Relaxed structures: InGa3Se2S2

The amount of Br in InGa3Se2S2 was varied, by putting it in place of one Se atom (site 1 of 2) in cells of 32 and 16 atoms. In each cell the atoms and the lattice relaxed.

InGa3Se2S2 (P3m1), relaxed in PBE+D3(BJ) (Quantum ESPRESSO):
{"group": "P3m1", "cell": {"a": 3.749, "c": 15.771}, "sites": [["Ga", "1a", 0, 0, 0.0807], ["Ga", "1c", "2/3", "1/3", 0.4287], ["Ga", "1c", "2/3", "1/3", 0.5839], ["In", "1a", 0, 0, 0.9146], ["S", "1b", "1/3", "2/3", 0.6477], ["S", "1c", "2/3", "1/3", 0.8349], ["Se", "1b", "1/3", "2/3", 0.3532], ["Se", "1c", "2/3", "1/3", 0.1562]]}

Br substituting for Se (site 1 of 2) in InGa3Se2S2 (P3m1), 12.5% Br, spin-polarized, relaxed in PBE+D3(BJ) (Quantum ESPRESSO) (doubtful):
{"group": "P3m1", "cell": {"a": 7.537, "c": 15.772}, "sites": [["Br", "1a", 0, 0, 0.1549], ["Ga", "1a", 0, 0, 0.4292], ["Ga", "1a", 0, 0, 0.5844], ["Ga", "1c", "2/3", "1/3", 0.0825], ["Ga", "3d", 0, 0.5, 0.4293], ["Ga", "3d", 0.1836, 0.3673, 0.077], ["Ga", "3d", 0.5001, 0.0001, 0.5846], ["In", "1c", "2/3", "1/3", 0.9158], ["In", "3d", 0.1693, 0.3386, 0.9123], ["S", "1a", 0, 0, 0.8371], ["S", "1b", "1/3", "2/3", 0.6476], ["S", "3d", 0.3331, 0.1666, 0.6475], ["S", "3d", 0.5021, 0.0043, 0.8338], ["Se", "1b", "1/3", "2/3", 0.3542], ["Se", "3d", 0.3335, 0.1667, 0.3542], ["Se", "3d", 0.5007, 0.0014, 0.1594]]}

Br substituting for Se (site 1 of 2) in InGa3Se2S2 (P3m1), 25% Br, relaxed in PBE+D3(BJ) (Quantum ESPRESSO):
16
Lattice="3.7442 0.0032 0.0409 -1.8693 3.2373 0.0013 0.3494 0.2145 31.7919" pbc="T T T"
Ga 0.574 0.055 0.845
Br 2.255 1.038 2.579
Se 0.225 2.046 5.722
Ga 2.085 0.961 6.929
Ga 2.053 0.943 9.375
S 0.17 2.014 10.374
S 2.027 0.927 13.373
In 2.017 3.079 14.65
Ga 1.99 3.061 17.271
Se 1.974 0.893 18.452
Se 0.104 1.961 21.572
Ga 1.964 0.876 22.78
Ga 1.941 0.861 25.226
S 0.057 1.931 26.221
S 1.894 2.989 29.131
In 0.021 1.908 30.402
